Relaxed structures: CaNi2As2

In CaNi2As2, one As atom in 10 was replaced by Si or P. All runs used one cell of 25 atoms, in which the atoms and the lattice relaxed.

Si substituting for As in CaNi2As2 (I4/mmm), 1 in 10, relaxed in PBE (VASP):
{"group": "I4", "cell": {"a": 9.153, "c": 9.948}, "sites": [["As", "2a", 0, 0, 0.0168], ["As", "8c", 0.1031, 0.2996, 0.5345], ["As", "8c", 0.1036, 0.2998, 0.2671], ["Ca", "2a", 0, 0, 0.4016], ["Ca", "8c", 0.1006, 0.3028, 0.8994], ["Ni", "4b", 0, 0.5, 0.1506], ["Ni", "8c", 0.0939, 0.806, 0.6541], ["Ni", "8c", 0.0943, 0.8046, 0.1478], ["Si", "2a", 0, 0, 0.7685]]}

P substituting for As in CaNi2As2 (I4/mmm), 1 in 10, relaxed in PBE (VASP):
{"group": "I4", "cell": {"a": 9.147, "c": 9.917}, "sites": [["As", "2a", 0, 0, 0.0206], ["As", "8c", 0.102, 0.299, 0.5332], ["As", "8c", 0.1047, 0.3, 0.2664], ["Ca", "2a", 0, 0, 0.3992], ["Ca", "8c", 0.1004, 0.3019, 0.8995], ["Ni", "4b", 0, 0.5, 0.1496], ["Ni", "8c", 0.0919, 0.8109, 0.6567], ["Ni", "8c", 0.0942, 0.8026, 0.147], ["P", "2a", 0, 0, 0.7699]]}
